Zr3TiCo4Si4 (I4mm)

This crystal was modelled from ZrCoSi (P4/nmm) by replacing 25% of the Zr by Ti in an ordered pattern.

Structure relaxed by r2SCAN in our DFT code. Relaxed separately: PBEsol (our DFT code) and the machine-learned potential SevenNet-0.

Computing times, on virtual CPUs of a shared AMD EPYC server
Method | k-points | One run
r2SCAN (our DFT code) | 6×6×6 | 85 s on 1 CPU
PBEsol (our DFT code) | 6×6×6 | 43 s on 1 CPU
SCAN (VASP) | 6×6×6 | not given
SevenNet-0 | n/a | under 1 s on 1 CPU
PBEsol+DMFT (w2dynamics) | 8×8×8 | not given
One run is the wall time to compute the 12-atom cell from scratch, at fixed geometry with those k-points, plus any analysis of its bands, orbitals and charges, which differs between methods. DMFT's k-points and times are for primitive cells, which can have fewer atoms, and one run covers its bands and all the iterations of its loop.

The properties listed below are for a state with no moment on Co. The density of states is a broadened average over interpolated bands, and can be 20% or more from the value at the Fermi level itself.

The crystal is tetragonal (I4mm). Its primitive cell in extended XYZ format, in Å:
12
Lattice="-3.7059 3.7059 0 -3.7059 -3.7059 0 3.7059 0 6.3355" pbc="T T T"
Si 1.853 0 4.969
Si -1.853 0 4.978
Si -3.706 -1.853 1.384
Si -3.706 1.853 1.384
Co -7.403 0 0.013
Co -3.715 0 0.013
Co -5.559 1.844 0.013
Co -5.559 -1.844 0.013
Ti -5.559 0 2.012
Zr -1.853 0 2.104
Zr 0 1.853 4.229
Zr 0 -1.853 4.229

Formation energy (eV/atom): r2SCAN gives −0.773, PBEsol gives −0.878, SevenNet-0 gives −0.833
Volume per atom (Å³): r2SCAN gives 14.50, PBEsol gives 14.26, SevenNet-0 gives 14.65
Bulk modulus (GPa): PBEsol gives 176, SevenNet-0 gives 156
Density of states within 0.4 eV of E_F (states/eV per atom): r2SCAN gives 0.64, PBEsol gives 0.74
Shear modulus (GPa): PBEsol gives 101, SevenNet-0 gives 46
Debye temperature from elasticity (K): PBEsol gives 537, SevenNet-0 gives 368

It has no band gap in r2SCAN, and the states at the Fermi level are mainly Co d and Zr d. Dynamical mean-field theory (PBEsol+DMFT in w2dynamics; U = 7.3 eV and J = 0.88 eV on Co d; U = 3.7 eV and J = 0.57 eV on Ti d) describes the paramagnet at 600 K. Such results depend on U and J. The paramagnet is a Fermi liquid. It has a mass enhancement of 1.2 and no large unscreened d moment.

At 0 K, r2SCAN finds no imaginary vibration at the zone centre. Its r2SCAN energy of mixing from ZrCoSi and TiCoSi in the P4/nmm structure is +16 meV/atom.